RuCu3Al4 (P4/mmm)

The starting structure is a calculated one from the Alexandria database (agm006067652).

We optimised the atoms and lattice with plane-wave r2SCAN in our DFT code, keeping the symmetry. For comparison we relaxed it with the hybrid HSE06 (our DFT code), PBEsol (our DFT code) and the machine-learned potential MACE-MPA-0.

Computing times, on virtual CPUs of a shared AMD EPYC server
Method | k-points | One run
r2SCAN (our DFT code) | 10×10×7 | 48 s on 1 CPU
r2SCAN (VASP) | 10×10×7 | not given
PBEsol (our DFT code) | 10×10×7 | 44 s on 1 CPU
r2SCAN (our DFT code, second run) | 10×10×7 | 28 s on 1 CPU
TM (VASP) | 10×10×7 | not given
HSE12s (our DFT code) | 8×8×6 | 51 s on 6 CPUs
HSE06 (our DFT code) | 8×8×6 | 51 s on 6 CPUs
MACE-MPA-0 | n/a | under 1 s on 1 CPU
One run is the wall time to compute the 8-atom cell from scratch, at fixed geometry with those k-points, plus any analysis of its bands, orbitals and charges, which differs between methods.

HSE06 tends to make a metal's bands too wide and its moments too large, so a GGA is often nearer to measurement. The density of states is a broadened average over interpolated bands, and can be 20% or more from the value at the Fermi level itself.

The crystal is tetragonal (P4/mmm). Its primitive cell in POSCAR format:
RuCu3Al4
1.0
4.178 0 0
0 4.178 0
0 0 5.9468
Al Cu Ru
4 3 1
Direct
0 0.5 0.2489
0 0.5 0.7511
0.5 0 0.2489
0.5 0 0.7511
0 0 0.5
0.5 0.5 0
0.5 0.5 0.5
0 0 0

Property | r2SCAN | HSE06 | PBEsol | MACE-MPA-0
Formation energy (eV/atom) | −0.380 | −0.397 | −0.346 | −0.354
Volume per atom (Å³) | 12.98 | 13.16 | 12.93 | 13.17
Bulk modulus (GPa) | 156 | 143 | 153 | 148
Density of states at E_F (states/eV per atom) | 0.35 | 0.30 | 0.36 | n/a
Shear modulus (GPa) | 63 | 57 | 57 | 50
Debye temperature from elasticity (K) | 445 | 426 | 425 | 400
Highest phonon at Γ (cm⁻¹) | n/a | 334 | 342 | 327

It has no band gap in r2SCAN. It has none in HSE12s or HSE06 either. RPA@r2SCAN in the program VASP has no result, as it didn't converge within the allowed steps.

At 0 K, PBEsol finds no imaginary vibration at the zone centre.